Relaxed structures: Hg2Cd2S2TeSe

The Se and Te atoms of Hg2Cd2S2TeSe were arranged in different patterns on the sites that they share. All patterns used one cell of 24 atoms with 6 of these sites, and the atoms and the lattice relaxed.

Hg2Cd2S2TeSe (Cm), R3m order, relaxed in r2SCAN (VASP):
{"group": "Cm", "cell": {"a": 7.514, "b": 4.339, "c": 14.434, "beta": 100.0}, "sites": [["Cd", "2a", 0.0062, 0, 0.0188], ["Cd", "2a", 0.2494, 0.5, 0.2482], ["Hg", "2a", 0.0001, 0.5, 0.5003], ["Hg", "2a", 0.245, 0, 0.7349], ["S", "2a", 0.0604, 0.5, 0.6809], ["S", "2a", 0.0656, 0, 0.1969], ["Se", "2a", 0.3117, 0.5, 0.4351], ["Te", "2a", 0.3116, 0, 0.9349]]}

Hg2Cd2S2TeSe (Cm), R3m order, relaxed in PBEsol (VASP):
{"group": "Cm", "cell": {"a": 7.446, "b": 4.299, "c": 14.318, "beta": 99.99}, "sites": [["Cd", "2a", 0.0063, 0, 0.0189], ["Cd", "2a", 0.2493, 0.5, 0.2479], ["Hg", "2a", 0.0002, 0.5, 0.5005], ["Hg", "2a", 0.245, 0, 0.735], ["S", "2a", 0.0604, 0.5, 0.681], ["S", "2a", 0.0657, 0, 0.197], ["Se", "2a", 0.3116, 0.5, 0.435], ["Te", "2a", 0.3116, 0, 0.9347]]}

Hg2Cd2S2TeSe (Cm), Cm order, relaxed in PBEsol (VASP):
{"group": "Cm", "cell": {"a": 7.456, "b": 12.883, "c": 14.305, "beta": 99.92}, "sites": [["Cd", "2a", 0.1841, 0.5, 0.994], ["Cd", "2a", 0.4203, 0.5, 0.7567], ["Cd", "4b", 0.1545, 0.1739, 0.9926], ["Cd", "4b", 0.4212, 0.1654, 0.7658], ["Hg", "2a", 0.1458, 0, 0.4854], ["Hg", "2a", 0.4177, 0, 0.2569], ["Hg", "4b", 0.1702, 0.3383, 0.4892], ["Hg", "4b", 0.4188, 0.3312, 0.2543], ["S", "2a", 0.0981, 0, 0.307], ["S", "2a", 0.1103, 0.5, 0.8142], ["S", "4b", 0.1018, 0.1667, 0.813], ["S", "4b", 0.1058, 0.3339, 0.3096], ["Se", "2a", 0.3556, 0.5, 0.567], ["Se", "4b", 0.354, 0.3321, 0.0634], ["Te", "2a", 0.3546, 0, 0.0599], ["Te", "4b", 0.3554, 0.1647, 0.5667]]}

Hg2Cd2S2TeSe (P1), relaxed in PBEsol (VASP):
24
Lattice="-0.0038 7.4516 -0.0006 -6.448 -3.7225 0.0029 -2.1551 -1.2421 14.0876" pbc="T T T"
Se -6.439 -1.252 0.93
Te -2.158 -1.246 0.879
Te -4.306 2.501 0.88
Hg -6.454 -1.262 3.647
Hg -2.135 -1.222 3.671
Hg -4.315 2.495 3.671
S -4.292 -2.466 4.419
S -6.453 1.213 4.414
S -2.161 1.26 4.434
Hg -6.453 1.135 6.944
Hg -4.232 -2.425 6.951
Hg -2.22 1.298 6.978
Se -4.302 0.005 7.976
Te -6.448 3.712 7.969
Se -2.163 3.74 7.975
Cd -4.318 -0.004 10.633
Cd -2.157 3.736 10.631
Cd -6.441 3.721 10.757
S -6.471 -1.231 11.39
S -2.171 -1.234 11.378
S -4.273 2.465 11.393
Cd -6.566 -1.285 13.914
Cd -2.171 -1.124 13.897
Cd -4.181 2.412 13.915
